Relaxed structures: Mg4NiAu2

Films of Mg4NiAu2 with (10-10) faces were cut to different thicknesses. Each has the bulk's composition, and bare surfaces. Indices refer to the conventional cell of the ordered crystal (R-3m). The in-plane lattice was held at the bulk's, and all atoms relaxed.

Mg4NiAu2 (R-3m), relaxed in PBEsol:
{"group": "R-3m", "cell": {"a": 4.468, "c": 21.672}, "sites": [["Au", "6c", 0, 0, 0.2538], ["Mg", "6c", 0, 0, 0.1263], ["Mg", "6c", 0, 0, 0.3774], ["Ni", "3a", 0, 0, 0]]}

Mg4NiAu2 (R-3m), relaxed in r2SCAN+rVV10:
{"group": "R-3m", "cell": {"a": 4.46, "c": 21.677}, "sites": [["Au", "6c", 0, 0, 0.2536], ["Mg", "6c", 0, 0, 0.1263], ["Mg", "6c", 0, 0, 0.3772], ["Ni", "3a", 0, 0, 0]]}

The (10-10) surface of Mg4NiAu2 (R-3m), 3.9 Å film, relaxed in r2SCAN:
21
Lattice="4.476 0 0 0 21.7656 0 0 0 15.5798" pbc="T T F"
Mg 2.238 20.72 6.199
Mg 2.238 15.095 6.34
Mg 2.238 4.596 6.428
Au 2.238 1.941 6.527
Mg 2.238 9.865 6.726
Au 2.238 12.563 7.032
Ni 2.238 7.209 7.221
Mg 0 17.376 7.531
Mg 0 1.072 7.635
Au 0 20.164 7.722
Ni 0 14.51 7.79
Mg 0 6.183 7.944
Au 0 8.856 7.858
Mg 0 11.645 8.049
Ni 2.238 0.047 8.359
Au 2.238 16.458 8.548
Mg 2.238 19.156 8.854
Au 2.238 5.314 9.053
Mg 2.238 2.66 9.152
Mg 2.238 13.926 9.24
Mg 2.238 8.301 9.381

The (10-10) surface of Mg4NiAu2 (R-3m), 3.9 Å film, relaxed in PBEsol:
21
Lattice="4.4684 0 0 0 21.6718 0 0 0 15.5798" pbc="T T F"
Mg 2.234 20.615 6.186
Mg 2.234 15.021 6.32
Mg 2.234 4.569 6.433
Au 2.234 1.914 6.514
Mg 2.234 9.822 6.709
Au 2.234 12.513 7.053
Ni 2.234 7.186 7.237
Mg 0 17.316 7.511
Mg 0 1.102 7.641
Au 0 8.79 7.83
Ni 0 14.448 7.79
Au 0 20.106 7.75
Mg 0 6.122 7.939
Mg 0 11.58 8.069
Ni 2.234 0.038 8.343
Au 2.234 16.383 8.527
Mg 2.234 19.074 8.871
Mg 2.234 2.655 9.147
Au 2.234 5.31 9.066
Mg 2.234 13.875 9.26
Mg 2.234 8.281 9.393

The (10-10) surface of Mg4NiAu2 (R-3m), 3.9 Å film, relaxed in r2SCAN+rVV10:
21
Lattice="4.4602 0 0 0 21.677 0 0 0 15.5798" pbc="T T F"
Mg 2.23 20.614 6.202
Mg 2.23 15.031 6.326
Mg 2.23 4.575 6.423
Au 2.23 1.925 6.53
Mg 2.23 9.83 6.704
Au 2.23 12.518 7.049
Ni 2.23 7.186 7.222
Mg 0 17.316 7.51
Mg 0 1.08 7.643
Au 0 20.091 7.739
Au 0 8.812 7.841
Ni 0 14.451 7.79
Mg 0 6.146 7.937
Mg 0 11.587 8.07
Ni 2.23 0.039 8.358
Au 2.23 16.384 8.531
Mg 2.23 19.072 8.876
Au 2.23 5.3 9.05
Mg 2.23 2.651 9.157
Mg 2.23 13.872 9.254
Mg 2.23 8.289 9.378

The (10-10) surface of Mg4NiAu2 (R-3m), 5.2 Å film, relaxed in r2SCAN:
28
Lattice="4.476 0 0 0 21.7656 0 0 0 16.8697" pbc="T T F"
Mg 2.238 15.197 6.406
Mg 2.238 4.476 6.535
Mg 2.238 9.788 6.456
Au 2.238 12.558 6.505
Mg 2.238 20.771 6.736
Au 2.238 1.838 6.823
Ni 2.238 7.225 7.092
Mg 0 6.181 7.497
Mg 0 11.675 7.521
Mg 0 17.318 7.634
Au 0 8.911 7.738
Ni 0 14.515 7.744
Mg 0 0.984 7.88
Au 0 20.017 8.044
Au 2.238 16.259 8.825
Mg 2.238 13.526 8.99
Au 2.238 5.599 9.132
Ni 2.238 21.761 9.125
Mg 2.238 18.958 9.236
Mg 2.238 2.835 9.349
Mg 2.238 8.33 9.372
Ni 0 7.285 9.778
Au 0 12.673 10.046
Mg 0 15.505 10.134
Mg 0 10.035 10.334
Au 0 1.952 10.365
Mg 0 4.722 10.413
Mg 0 21.079 10.464

The (10-10) surface of Mg4NiAu2 (R-3m), 5.2 Å film, relaxed in PBEsol:
28
Lattice="4.4684 0 0 0 21.6718 0 0 0 16.8697" pbc="T T F"
Mg 2.234 15.136 6.392
Mg 2.234 4.447 6.538
Mg 2.234 9.75 6.453
Au 2.234 12.513 6.505
Mg 2.234 20.672 6.714
Au 2.234 1.812 6.807
Ni 2.234 7.219 7.133
Mg 0 6.125 7.469
Mg 0 11.623 7.539
Mg 0 17.246 7.627
Au 0 8.853 7.722
Ni 0 14.451 7.77
Mg 0 0.997 7.871
Au 0 19.941 8.051
Au 2.234 16.178 8.818
Mg 2.234 13.451 8.999
Au 2.234 5.594 9.148
Ni 2.234 21.669 9.1
Mg 2.234 18.874 9.243
Mg 2.234 2.825 9.331
Mg 2.234 8.323 9.4
Ni 0 7.229 9.737
Au 0 12.636 10.062
Mg 0 15.448 10.155
Mg 0 10.001 10.332
Au 0 1.935 10.365
Mg 0 4.698 10.417
Mg 0 20.984 10.477

The (10-10) surface of Mg4NiAu2 (R-3m), 5.2 Å film, relaxed in r2SCAN+rVV10:
28
Lattice="4.4602 0 0 0 21.677 0 0 0 16.8697" pbc="T T F"
Mg 2.23 9.749 6.442
Mg 2.23 15.142 6.385
Mg 2.23 4.458 6.516
Au 2.23 12.517 6.528
Mg 2.23 20.668 6.731
Au 2.23 1.824 6.817
Ni 2.23 7.201 7.097
Mg 0 6.14 7.498
Mg 0 11.618 7.54
Mg 0 17.255 7.617
Au 0 8.868 7.737
Ni 0 14.454 7.744
Mg 0 0.978 7.867
Au 0 19.941 8.061
Au 2.23 16.188 8.808
Mg 2.23 13.473 9.002
Au 2.23 5.583 9.132
Ni 2.23 21.675 9.126
Mg 2.23 2.833 9.33
Mg 2.23 18.873 9.253
Mg 2.23 8.311 9.371
Ni 0 7.25 9.773
Au 0 12.627 10.053
Mg 0 15.46 10.139
Au 0 1.935 10.342
Mg 0 4.702 10.428
Mg 0 9.993 10.353
Mg 0 20.986 10.484

The (10-10) surface of Mg4NiAu2 (R-3m), 6.4 Å film, relaxed in r2SCAN:
35
Lattice="4.476 0 0 0 21.7656 0 0 0 18.1596" pbc="T T F"
Au 2.238 12.414 6.437
Mg 2.238 15.121 6.418
Mg 2.238 4.563 6.609
Mg 2.238 9.712 6.557
Mg 2.238 20.861 6.572
Au 2.238 1.902 6.716
Ni 2.238 7.141 7.131
Mg 0 17.258 7.547
Mg 0 11.663 7.666
Mg 0 0.974 7.814
Ni 0 14.574 7.782
Au 0 20.007 7.773
Mg 0 6.203 7.888
Au 0 8.868 7.883
Mg 2.238 13.447 8.846
Au 2.238 16.228 8.849
Mg 2.238 18.954 8.918
Ni 2.238 0 9.08
Mg 2.238 2.811 9.241
Au 2.238 5.538 9.311
Mg 2.238 8.318 9.314
Au 0 12.898 10.276
Mg 0 15.563 10.272
Mg 0 20.792 10.346
Au 0 1.759 10.387
Ni 0 7.191 10.378
Mg 0 10.103 10.494
Mg 0 4.508 10.612
Ni 2.238 14.624 11.029
Au 2.238 19.864 11.444
Mg 2.238 0.905 11.588
Mg 2.238 12.053 11.603
Mg 2.238 17.202 11.551
Mg 2.238 6.645 11.741
Au 2.238 9.352 11.722

The (10-10) surface of Mg4NiAu2 (R-3m), 6.4 Å film, relaxed in PBEsol:
35
Lattice="4.4684 0 0 0 21.6718 0 0 0 18.1596" pbc="T T F"
Au 2.234 12.326 6.42
Mg 2.234 15.017 6.42
Mg 2.234 9.635 6.524
Mg 2.234 4.537 6.577
Mg 2.234 20.771 6.576
Au 2.234 1.883 6.709
Ni 2.234 7.111 7.165
Mg 0 17.172 7.547
Mg 0 11.589 7.666
Mg 0 0.983 7.801
Ni 0 14.498 7.837
Au 0 19.92 7.788
Mg 0 6.119 7.857
Au 0 8.784 7.871
Mg 2.234 13.334 8.839
Au 2.234 16.124 8.84
Mg 2.234 18.856 8.935
Ni 2.234 0 9.08
Mg 2.234 2.816 9.225
Au 2.234 5.548 9.32
Mg 2.234 8.338 9.32
Ni 0 7.173 10.323
Au 0 12.887 10.289
Mg 0 15.553 10.303
Au 0 1.752 10.372
Mg 0 20.689 10.359
Mg 0 10.083 10.493
Mg 0 4.5 10.612
Ni 2.234 14.561 10.995
Au 2.234 19.789 11.451
Mg 2.234 0.901 11.583
Mg 2.234 12.037 11.636
Mg 2.234 17.135 11.583
Mg 2.234 6.655 11.739
Au 2.234 9.346 11.74

The (10-10) surface of Mg4NiAu2 (R-3m), 6.4 Å film, relaxed in r2SCAN+rVV10:
35
Lattice="4.4602 0 0 0 21.677 0 0 0 18.1596" pbc="T T F"
Au 2.23 12.358 6.442
Mg 2.23 15.057 6.412
Mg 2.23 9.661 6.544
Mg 2.23 4.541 6.591
Mg 2.23 20.758 6.569
Au 2.23 1.886 6.714
Ni 2.23 7.11 7.143
Mg 0 17.192 7.537
Mg 0 11.604 7.669
Mg 0 0.972 7.802
Ni 0 14.509 7.79
Au 0 19.93 7.794
Mg 0 6.153 7.889
Au 0 8.816 7.889
Mg 2.23 13.38 8.842
Au 2.23 16.153 8.841
Mg 2.23 18.871 8.932
Ni 2.23 0 9.08
Mg 2.23 2.806 9.228
Au 2.23 5.524 9.319
Mg 2.23 8.297 9.317
Au 0 12.861 10.27
Mg 0 15.524 10.271
Au 0 1.747 10.366
Ni 0 7.168 10.37
Mg 0 20.705 10.357
Mg 0 10.073 10.491
Mg 0 4.485 10.623
Ni 2.23 14.567 11.016
Au 2.23 19.791 11.446
Mg 2.23 0.919 11.591
Mg 2.23 12.016 11.616
Mg 2.23 17.136 11.569
Mg 2.23 6.62 11.748
Au 2.23 9.319 11.718
